CdAsSe3 (R-3)

CdAsSe3 was built from CdPSe3 (R-3) by replacing P by As.

Our DFT code relaxed the cell in r2SCAN+D3(BJ), with our DFT code's soft PAW datasets, plane waves to 500 eV, Gaussian smearing of 0.02 eV. That geometry also served for GLLB-SC (GPAW). A copy was also relaxed with rVV10 (our DFT code).

Computing times, on virtual CPUs of a shared Intel Xeon (Granite Rapids) server
Method | k-points | One run
r2SCAN+D3(BJ) (our DFT code) | 5×5×5 | 2.4 min on 1 CPU
r2SCAN+D3(BJ) (VASP) | 5×5×5 | not given
rVV10 (our DFT code) | 5×5×5 | 2.1 min on 1 CPU
GLLB-SC (GPAW) | 5×5×5 | not given
One run is the wall time to compute the 10-atom cell from scratch, at fixed geometry with those k-points, plus any analysis of its bands, orbitals and charges, which differs between methods.

The crystal is trigonal (R-3). Its primitive cell in fractional coordinates:
a, b, c = 7.801, 7.801, 7.801 Å; α, β, γ = 50.13°, 50.13°, 50.13°
As 0.4397 0.4397 0.4397
As 0.5603 0.5603 0.5603
Se 0.0796 0.3985 0.7551
Se 0.3985 0.7551 0.0796
Se 0.7551 0.0796 0.3985
Se 0.9204 0.6015 0.2449
Se 0.6015 0.2449 0.9204
Se 0.2449 0.9204 0.6015
Cd 0.1719 0.1719 0.1719
Cd 0.8281 0.8281 0.8281

Property | Method and value
Band gap (eV) | r2SCAN+D3(BJ) gives 1.35, GLLB-SC gives 1.82, rVV10 gives 0.48
Formation energy (eV/atom) | r2SCAN+D3(BJ) gives −0.304, rVV10 gives −0.184
Volume per atom (Å³) | r2SCAN+D3(BJ) gives 25.74, rVV10 gives 26.58
Bulk modulus (GPa) | r2SCAN+D3(BJ) gives 28, rVV10 gives 31

In r2SCAN+D3(BJ) the gap is indirect; the valence edge is mainly Se p. The machine-learned potential PET-OMAD-S+D3(BJ) disagrees on the volume per atom, giving 23.27 Å³.

At 0 K, rVV10 finds no imaginary vibration at the zone centre, though the machine-learned potential PET-OMAD-S+D3(BJ) finds a vibration that is very soft or unstable.